V6Mn16Rh7 (Fm-3m)

The starting structure is that of Sc6Ir7Al16 (Fm-3m), with Sc replaced by V, Ir replaced by Rh, and Al replaced by Mn.

Method
VASP relaxed the atoms and the lattice in PBE, with PBE PAW potentials (V_pv, Mn_pv, Rh_pv), a 520 eV cutoff, Gaussian smearing of 0.1 eV and 4×4×4 k-points along the computed cell's own vectors. The spins are collinear and spin–orbit coupling is left out, so no moment has an orbital part. An atom's moment is the part within a sphere round it, so the atoms' moments needn't add up to the cell's. In a test, such moments on V to Ni lay typically 0.2 to 0.4 μB from measured ordered moments.

Computing times, on virtual CPUs of a shared Intel Xeon server
Method | k-points | Work | Runs | Total CPU time
PBE (VASP) | 4×4×4 | 1 cell of 29 atoms, relaxed | 6 | 12 h
A total includes any relaxation, mostly from another method's geometry, and further runs for band edges, spin states, other properties or references, whose cells and meshes can differ.

The PBE formation energy is against the pure elements, each relaxed by the same method, and has no fitted corrections. In a test on known compounds, such values lay typically 0.05 eV per atom from measured enthalpies, and over 0.18 in one case of ten.

Structure
The crystal is cubic (Fm-3m). Its 29-atom cell in JSON:
{"lattice_angstrom": [[0.0, 5.9933, 5.9933], [5.9933, 0.0, 5.9933], [5.9933, 5.9933, 0.0]], "species": ["V", "V", "V", "V", "V", "V", "Mn", "Mn", "Mn", "Mn", "Mn", "Mn", "Mn", "Mn", "Mn", "Mn", "Mn", "Mn", "Mn", "Mn", "Mn", "Mn", "Rh", "Rh", "Rh", "Rh", "Rh", "Rh", "Rh"], "fractional": [[0.2379, 0.7621, 0.7621], [0.7621, 0.2379, 0.2379], [0.7621, 0.2379, 0.7621], [0.7621, 0.7621, 0.2379], [0.2379, 0.7621, 0.2379], [0.2379, 0.2379, 0.7621], [0.8382, 0.8382, 0.8382], [0.8382, 0.8382, 0.4853], [0.4853, 0.8382, 0.8382], [0.8382, 0.4853, 0.8382], [0.1618, 0.1618, 0.1618], [0.1618, 0.1618, 0.5147], [0.1618, 0.5147, 0.1618], [0.5147, 0.1618, 0.1618], [0.6198, 0.6198, 0.6198], [0.6198, 0.6198, 0.1407], [0.1407, 0.6198, 0.6198], [0.6198, 0.1407, 0.6198], [0.3802, 0.3802, 0.3802], [0.3802, 0.3802, 0.8593], [0.3802, 0.8593, 0.3802], [0.8593, 0.3802, 0.3802], [0.5, 0.5, 0.5], [0.0, 0.5, 0.5], [0.5, 0.0, 0.0], [0.5, 0.0, 0.5], [0.5, 0.5, 0.0], [0.0, 0.5, 0.0], [0.0, 0.0, 0.5]]}

Spin moments in μB, in the same order of atoms:
PBE: −2.01 −2.01 −2.01 −2.01 −2.01 −2.01 3.10 3.10 3.10 3.10 3.10 3.10 3.10 3.10 2.96 2.96 2.96 2.96 2.96 2.96 2.96 2.96 0.57 0.32 0.32 0.32 0.32 0.32 0.32

Results
Net spin moment of the 29-atom cell: PBE gives 38.00 μB
Formation energy: PBE gives 0.122 eV/atom
Volume: PBE gives 14.85 Å³ per atom

In PBE the state given has antiparallel spins that don't cancel, and no gap or one of under 0.1 eV. Its spins started with sizes of 2.5 μB on V and 4 μB on Mn. The crystal was relaxed from a start with parallel spins. No other order was tried, so the true one is left open. The relaxation kept the symmetry of the atoms and their starting spins. Any distortions of under 0.02 Å were then averaged out.

As the formation energy is positive, the crystal is unstable against its elements in this method.